Relaxed structures: Li4Cl3Br

Biaxial strain was applied to Li4Cl3Br in the (001) plane. Positive strain is tensile. Indices refer to the conventional cell of the ordered crystal (C2/m). On the cubic axes of the simpler crystal in which Cl and Br aren't told apart, (001) is of the type {311}. The atoms and the rest of the lattice relaxed, so that the only stress is the imposed one.

Li4Cl3Br (C2/m), -1.5% biaxial strain in the (001) plane, relaxed in PBEsol (Quantum ESPRESSO):
{"group": "C2/m", "cell": {"a": 11.891, "b": 3.589, "c": 6.375, "beta": 99.68}, "sites": [["Br", "2d", 0, 0.5, 0.5], ["Cl", "2a", 0, 0, 0], ["Cl", "4i", 0.2497, 0.5, 0.2456], ["Li", "4i", 0.1258, 0.5, 0.8851], ["Li", "4i", 0.1308, 0, 0.3636]]}

Li4Cl3Br (C2/m), +1.5% biaxial strain in the (001) plane, relaxed in PBEsol (Quantum ESPRESSO):
{"group": "C2/m", "cell": {"a": 12.254, "b": 3.699, "c": 6.27, "beta": 100.47}, "sites": [["Br", "2d", 0, 0.5, 0.5], ["Cl", "2a", 0, 0, 0], ["Cl", "4i", 0.2492, 0.5, 0.2471], ["Li", "4i", 0.1253, 0.5, 0.8868], ["Li", "4i", 0.131, 0, 0.3666]]}

Li4Cl3Br (C2/m), +3% biaxial strain in the (001) plane, relaxed in PBEsol (Quantum ESPRESSO):
{"group": "C2/m", "cell": {"a": 12.435, "b": 3.753, "c": 6.229, "beta": 100.98}, "sites": [["Br", "2d", 0, 0.5, 0.5], ["Cl", "2a", 0, 0, 0], ["Cl", "4i", 0.2488, 0.5, 0.2477], ["Li", "4i", 0.125, 0.5, 0.8878], ["Li", "4i", 0.1311, 0, 0.3678]]}

Li4Cl3Br (C2/m), +3% biaxial strain in the (001) plane, other dimensions held, relaxed in PBEsol (Quantum ESPRESSO):
{"group": "C2/m", "cell": {"a": 12.435, "b": 3.753, "c": 6.324, "beta": 100.33}, "sites": [["Br", "2d", 0, 0.5, 0.5], ["Cl", "2a", 0, 0, 0], ["Cl", "4i", 0.2486, 0.5, 0.2469], ["Li", "4i", 0.1251, 0.5, 0.8873], ["Li", "4i", 0.131, 0, 0.3665]]}
